Relaxed structures: WNbSi4

In WNbSi4, one Nb atom in 6 was replaced by Ta or Re. All runs used one cell of 36 atoms, in which the atoms and the lattice relaxed.

Ta substituting for Nb in WNbSi4 (C2/m), 1 in 6, relaxed in PBE (VASP):
{"group": "C2/m", "cell": {"a": 12.661, "b": 9.773, "c": 8.665, "beta": 107.42}, "sites": [["Nb", "2d", 0, 0.5, 0.5], ["Nb", "4g", 0, 0.333, 0], ["Nb", "4h", 0, 0.1666, 0.5], ["Si", "4i", 0.0853, 0, 0.7515], ["Si", "4i", 0.0855, 0.5, 0.2516], ["Si", "4i", 0.168, 0.5, 0.0015], ["Si", "4i", 0.1682, 0, 0.5016], ["Si", "8j", 0.0853, 0.3334, 0.7515], ["Si", "8j", 0.0856, 0.167, 0.252], ["Si", "8j", 0.1681, 0.3333, 0.5017], ["Si", "8j", 0.1683, 0.1669, 0.0017], ["Ta", "2a", 0, 0, 0], ["W", "4i", 0.2498, 0, 0.2498], ["W", "8j", 0.25, 0.1667, 0.7501]]}

Re substituting for Nb in WNbSi4 (C2/m), 1 in 6, relaxed in PBE (VASP):
{"group": "C2/m", "cell": {"a": 12.606, "b": 9.752, "c": 8.618, "beta": 107.2}, "sites": [["Nb", "2d", 0, 0.5, 0.5], ["Nb", "4g", 0, 0.3316, 0], ["Nb", "4h", 0, 0.1657, 0.5], ["Re", "2a", 0, 0, 0], ["Si", "4i", 0.0848, 0.5, 0.2506], ["Si", "4i", 0.0851, 0, 0.7513], ["Si", "4i", 0.1671, 0.5, 0.0012], ["Si", "4i", 0.1687, 0, 0.5018], ["Si", "8j", 0.0845, 0.1653, 0.2502], ["Si", "8j", 0.0854, 0.3338, 0.752], ["Si", "8j", 0.1667, 0.1656, 0.0008], ["Si", "8j", 0.1683, 0.334, 0.5025], ["W", "4i", 0.2486, 0, 0.2485], ["W", "8j", 0.2499, 0.1666, 0.7509]]}
